Computed properties of ErCoAlGa (Cmc21)

This crystal was built from YNiGa2 (Cmcm) by replacing 50% of the Ga by Al in an ordered pattern, then replacing Ni by Co, then replacing Y by Er.

Method
We optimised the atoms and lattice with plane-wave PBEsol, keeping the symmetry. For comparison we relaxed it with the machine-learned potential PET-OMat-S.

Computing times, on virtual CPUs of a shared AMD EPYC server
Method | k-points | One run
PBEsol | 9×9×5 | 2 min on 6 CPUs
PET-OMat-S | n/a | under 1 s on 1 CPU
One run is the wall time to compute the 8-atom cell from scratch, at fixed geometry with those k-points, plus any analysis of its bands, orbitals and charges, which differs between methods.

PBEsol: Without U the 4f levels lie too near the Fermi level. The density of states is a broadened average over interpolated bands, and can be 20% or more from the value at the Fermi level itself. The spins were started parallel, and another order may lie lower.

Structure
The crystal is orthorhombic (Cmc21). Its primitive cell in extended XYZ format, in Å:
8
Lattice="1.9822 -4.7864 0 1.9822 4.7864 0 0 0 7.0048" pbc="T T T"
Co 1.982 2.706 1.738
Co 1.982 -2.706 5.241
Al 1.982 -1.512 0.394
Al 1.982 1.512 3.896
Ga 1.982 1.458 6.626
Ga 1.982 -1.458 3.124
Er 1.982 -4.18 1.749
Er 1.982 4.18 5.251

Stability
At 0 K, PET-OMat-S finds no imaginary vibration in a supercell of 64 atoms.

Properties
Formation energy (eV/atom): PBEsol gives −0.534, PET-OMat-S gives −0.537
Spin moment per atom (μB): PBEsol gives 0.69
Volume per atom (Å³): PBEsol gives 16.61, PET-OMat-S gives 17.15
Bulk modulus (GPa): PET-OMat-S gives 91
Density of states at E_F (states/eV per atom): PBEsol gives 2.01

It has no band gap in PBEsol, and the states at the Fermi level are mainly Er f.